Relaxed structures: InGa5P3As3

The amount of S in InGa5P3As3 was varied, by putting it in place of one P atom (site 2 of 3) in cells of 36 and 24 atoms. In each cell the atoms and the lattice relaxed.

InGa5P3As3 (Cm), relaxed in PBEsol (VASP):
{"group": "Cm", "cell": {"a": 13.192, "b": 3.965, "c": 11.249, "beta": 115.24}, "sites": [["As", "2a", 0.3321, 0.5, 0.7935], ["As", "2a", 0.3337, 0.5, 0.3043], ["As", "2a", 0.4984, 0, 0.6256], ["Ga", "2a", 0.0054, 0, 0.5042], ["Ga", "2a", 0.0066, 0, 0.0016], ["Ga", "2a", 0.1627, 0.5, 0.3372], ["Ga", "2a", 0.1633, 0.5, 0.8339], ["Ga", "2a", 0.3271, 0, 0.6617], ["In", "2a", 0.335, 0, 0.16], ["P", "2a", 0.0116, 0.5, 0.1231], ["P", "2a", 0.1604, 0, 0.9475], ["P", "2a", 0.1636, 0, 0.4574]]}

S substituting for P (site 2 of 3) in InGa5P3As3 (Cm), 11.1% S, relaxed in PBEsol (VASP):
36
Lattice="-6.6046 -5.9815 0.0035 -6.6046 5.9815 0.0035 4.8087 0 -10.1764" pbc="T T T"
Ga -1.785 -1.994 -10.155
Ga -8.324 0.002 -10.162
Ga -1.719 1.992 -10.165
P -2.215 -3.989 -8.927
P -2.215 0.002 -8.927
P -2.23 3.988 -8.94
In -4.723 -3.972 -8.536
In -4.723 -0.016 -8.536
In -4.711 3.988 -8.474
As -5.459 -1.994 -7.065
As 1.143 0.022 -7.081
As -5.461 1.972 -7.077
Ga -1.275 -3.987 -6.737
Ga -1.275 0 -6.737
Ga -1.278 3.988 -6.743
P -1.836 -1.994 -5.53
P -8.445 -0.001 -5.526
P -1.841 1.994 -5.529
Ga -4.139 -1.994 -5.033
Ga -10.748 -0.002 -5.029
Ga -4.143 1.996 -5.032
As -4.834 -3.983 -3.805
As -4.834 -0.005 -3.805
As -4.821 3.988 -3.804
Ga -0.658 -1.994 -3.457
Ga -0.671 1.985 -3.45
Ga -7.276 0.008 -3.447
As -7.831 -1.994 -2.12
As -1.224 -0.01 -2.106
As -7.829 2.004 -2.103
Ga -3.635 0.08 -1.703
Ga -10.24 1.914 -1.7
Ga -3.649 3.988 -1.68
S -4.235 -1.994 -0.534
P -10.837 -0.018 -0.51
P -4.232 2.012 -0.514

S substituting for P (site 2 of 3) in InGa5P3As3 (Cm), 16.7% S, relaxed in PBEsol (VASP):
24
Lattice="-6.5765 2.0254 -0.016 -0.0067 8.0787 0.0103 -1.8201 -2.0311 -10.1388" pbc="T T T"
Ga -8.333 0.002 -10.133
Ga -8.387 4.029 -10.11
P -2.22 -0.015 -8.898
P -2.232 4.032 -8.911
In -4.724 0.001 -8.516
In -4.723 4.029 -8.456
As -5.457 2 -7.063
As -5.467 6.065 -7.076
Ga -1.3 -0.003 -6.704
Ga -1.312 4.03 -6.705
P -1.839 2.012 -5.508
P -1.849 6.051 -5.518
Ga -4.141 2.026 -5.01
Ga -4.152 6.051 -5.027
As -4.819 4.045 -3.799
As -4.832 8.069 -3.816
Ga -0.684 2.008 -3.421
Ga -0.692 6.064 -3.432
As -1.225 -0.011 -2.101
As -1.208 4.041 -2.11
Ga -3.628 3.97 -1.686
Ga -3.651 8.156 -1.699
S -4.21 6.065 -0.552
P -4.217 2.018 -0.522
